TaNbCr2B4 (Cm)

TaNbCr2B4 was derived from NbMoB2 (Amm2) by replacing Mo by Cr, then replacing 50% of the Nb by Ta in an ordered pattern.

r2SCAN: meta-GGA DFT (VASP), gave the structure
PBEsol: plane-wave DFT (GPAW), relaxed for itself
MACE-MPA-0: machine-learned potential, relaxed for itself

Computing times, on virtual CPUs of a shared Intel Xeon server
Method | k-points | One run
r2SCAN (VASP) | 7×7×6 | not given
r2SCAN (GPAW) | 7×7×6 | 7.5 min on 8 CPUs
PBEsol (GPAW) | 7×7×6 | 3.8 min on 8 CPUs
TASK (VASP) | 7×7×6 | not given
MACE-MPA-0 | n/a | 1 s on 1 CPU
One run is the wall time to compute the 16-atom cell from scratch, at fixed geometry with those k-points, plus any analysis of its bands, orbitals and charges, which differs between methods.

The properties listed below are for a state with no moment on Cr. The density of states is a broadened average over interpolated bands, and can be 20% or more from the value at the Fermi level itself. The k-mesh alone can make changes of about 3% in the density of states, so its trend here is hardly resolved.

The crystal is monoclinic (Cm). Its primitive cell in POSCAR format:
TaNbCr2B4
1.0
-3.0328 1.5648 4.1548
-3.0328 -1.5648 -4.1548
0 -4.6937 4.1545
B Ta Nb Cr
8 2 2 4
Direct
0.2175 0.7825 0.1449
0.4675 0.5325 0.6449
0.7178 0.2822 0.1453
0.9677 0.0323 0.6452
0.055 0.4449 0.2034
0.3047 0.1947 0.7033
0.5551 0.945 0.2034
0.8053 0.6953 0.7033
0.0032 0.9968 0.0022
0.253 0.747 0.5021
0.5028 0.4972 0.0019
0.753 0.247 0.502
0.2842 0.2153 0.3562
0.5339 0.9651 0.8563
0.7847 0.7158 0.3562
0.0349 0.4661 0.8563

Formation energy (eV/atom): r2SCAN gives −0.544, MACE-MPA-0 gives −0.583
Volume per atom (Å³): r2SCAN gives 9.86, PBEsol gives 9.74, MACE-MPA-0 gives 10.01
Bulk modulus (GPa): MACE-MPA-0 gives 286
Density of states within 0.4 eV of E_F (states/eV per atom): r2SCAN gives 0.48, PBEsol gives 0.54

It has no band gap in r2SCAN, and the states at the Fermi level are mainly Cr d.

At 0 K, MACE-MPA-0 finds no imaginary vibration in a supercell of 64 atoms.